Relaxed structures: Y4ZnN3

One point defect at a time was put into Y4ZnN3: N vacancy (site 1 of 2); Zn vacancy; Y vacancy (6-fold site). The perfect cell has 48 atoms. Its lattice was held, and the atoms relaxed.

Y4ZnN3 (P63/mmc), relaxed in r2SCAN:
{"group": "P6_3/mmc", "cell": {"a": 3.477, "c": 26.282}, "sites": [["N", "2a", 0, 0, 0], ["N", "4f", "1/3", "2/3", 0.609], ["Y", "4e", 0, 0, 0.1584], ["Y", "4f", "1/3", "2/3", 0.0526], ["Zn", "2c", "1/3", "2/3", 0.25]]}

Y4ZnN3 (P63/mmc), relaxed in PBEsol:
{"group": "P6_3/mmc", "cell": {"a": 3.443, "c": 26.113}, "sites": [["N", "2a", 0, 0, 0], ["N", "4f", "1/3", "2/3", 0.6095], ["Y", "4e", 0, 0, 0.1575], ["Y", "4f", "1/3", "2/3", 0.0522], ["Zn", "2c", "1/3", "2/3", 0.25]]}

A neutral N vacancy (site 1 of 2) in Y4ZnN3 (P63/mmc), 48-atom cell, relaxed in r2SCAN:
{"group": "P-31m", "cell": {"a": 6.023, "c": 26.282}, "sites": [["N", "1b", 0, 0, 0.5], ["N", "2c", "1/3", "2/3", 0], ["N", "2d", "1/3", "2/3", 0.5], ["N", "6k", 0, 0.3377, 0.6093], ["N", "6k", 0, 0.3381, 0.8916], ["Y", "2e", 0, 0, 0.1542], ["Y", "2e", 0, 0, 0.3459], ["Y", "4h", "1/3", "2/3", 0.164], ["Y", "4h", "1/3", "2/3", 0.3395], ["Y", "6k", 0, 0.3352, 0.4474], ["Y", "6k", 0, 0.3504, 0.0554], ["Zn", "6k", 0, 0.279, 0.25]]}

A neutral N vacancy (site 1 of 2) in Y4ZnN3 (P63/mmc), 48-atom cell, relaxed in PBEsol:
{"group": "P-31m", "cell": {"a": 5.963, "c": 26.113}, "sites": [["N", "1b", 0, 0, 0.5], ["N", "2c", "1/3", "2/3", 0], ["N", "2d", "1/3", "2/3", 0.5], ["N", "6k", 0, 0.3383, 0.6097], ["N", "6k", 0, 0.3399, 0.8909], ["Y", "2e", 0, 0, 0.1531], ["Y", "2e", 0, 0, 0.3468], ["Y", "4h", "1/3", "2/3", 0.1626], ["Y", "4h", "1/3", "2/3", 0.3404], ["Y", "6k", 0, 0.3351, 0.4478], ["Y", "6k", 0, 0.3506, 0.0549], ["Zn", "6k", 0, 0.2757, 0.2502]]}

A neutral Zn vacancy in Y4ZnN3 (P63/mmc), 48-atom cell, relaxed in r2SCAN:
{"group": "P-62m", "cell": {"a": 6.023, "c": 26.282}, "sites": [["N", "2e", 0, 0, 0.1427], ["N", "4h", "1/3", "2/3", 0.1426], ["N", "6i", 0, 0.3338, 0.2523], ["N", "6i", 0, 0.6676, 0.3623], ["Y", "2e", 0, 0, 0.3052], ["Y", "4h", "1/3", "2/3", 0.304], ["Y", "6i", 0, 0.3334, 0.0929], ["Y", "6i", 0, 0.3428, 0.4106], ["Y", "6i", 0, 0.667, 0.1991], ["Zn", "2d", "1/3", "2/3", 0.5], ["Zn", "3f", 0, 0.6668, 0]]}

A neutral Zn vacancy in Y4ZnN3 (P63/mmc), 48-atom cell, relaxed in PBEsol:
{"group": "P-62m", "cell": {"a": 5.963, "c": 26.113}, "sites": [["N", "2e", 0, 0, 0.1421], ["N", "4h", "1/3", "2/3", 0.142], ["N", "6i", 0, 0.3336, 0.2522], ["N", "6i", 0, 0.6671, 0.3625], ["Y", "2e", 0, 0, 0.3049], ["Y", "4h", "1/3", "2/3", 0.3039], ["Y", "6i", 0, 0.3334, 0.0939], ["Y", "6i", 0, 0.3405, 0.4099], ["Y", "6i", 0, 0.6669, 0.1996], ["Zn", "2d", "1/3", "2/3", 0.5], ["Zn", "3f", 0, 0.6668, 0]]}

A neutral Y vacancy (6-fold site) in Y4ZnN3 (P63/mmc), 48-atom cell, relaxed in r2SCAN:
{"group": "P31m", "cell": {"a": 6.023, "c": 26.282}, "sites": [["N", "1a", 0, 0, 0.1102], ["N", "1a", 0, 0, 0.3914], ["N", "2b", "1/3", "2/3", 0.1118], ["N", "2b", "1/3", "2/3", 0.3913], ["N", "3c", 0, 0.3334, 0.5], ["N", "3c", 0, 0.3648, 0.004], ["N", "3c", 0, 0.6357, 0.8865], ["N", "3c", 0, 0.6669, 0.6086], ["Y", "1a", 0, 0, 0.5525], ["Y", "2b", "1/3", "2/3", 0.5526], ["Y", "2b", "1/3", "2/3", 0.9485], ["Y", "3c", 0, 0.3183, 0.8469], ["Y", "3c", 0, 0.3327, 0.6582], ["Y", "3c", 0, 0.3335, 0.3418], ["Y", "3c", 0, 0.3355, 0.1563], ["Y", "3c", 0, 0.6667, 0.4476], ["Y", "3c", 0, 0.6781, 0.0486], ["Zn", "1a", 0, 0, 0.7477], ["Zn", "2b", "1/3", "2/3", 0.7477], ["Zn", "3c", 0, 0.6695, 0.2506]]}

A neutral Y vacancy (6-fold site) in Y4ZnN3 (P63/mmc), 48-atom cell, relaxed in PBEsol:
{"group": "P31m", "cell": {"a": 5.963, "c": 26.113}, "sites": [["N", "1a", 0, 0, 0.1105], ["N", "1a", 0, 0, 0.3907], ["N", "2b", "1/3", "2/3", 0.1117], ["N", "2b", "1/3", "2/3", 0.3906], ["N", "3c", 0, 0.3333, 0.4999], ["N", "3c", 0, 0.3643, 0.0039], ["N", "3c", 0, 0.6359, 0.8866], ["N", "3c", 0, 0.6668, 0.6092], ["Y", "1a", 0, 0, 0.552], ["Y", "2b", "1/3", "2/3", 0.5521], ["Y", "2b", "1/3", "2/3", 0.9486], ["Y", "3c", 0, 0.3186, 0.8466], ["Y", "3c", 0, 0.333, 0.6573], ["Y", "3c", 0, 0.3334, 0.3425], ["Y", "3c", 0, 0.3356, 0.1565], ["Y", "3c", 0, 0.6667, 0.4478], ["Y", "3c", 0, 0.678, 0.049], ["Zn", "1a", 0, 0, 0.7481], ["Zn", "2b", "1/3", "2/3", 0.7485], ["Zn", "3c", 0, 0.6701, 0.2501]]}
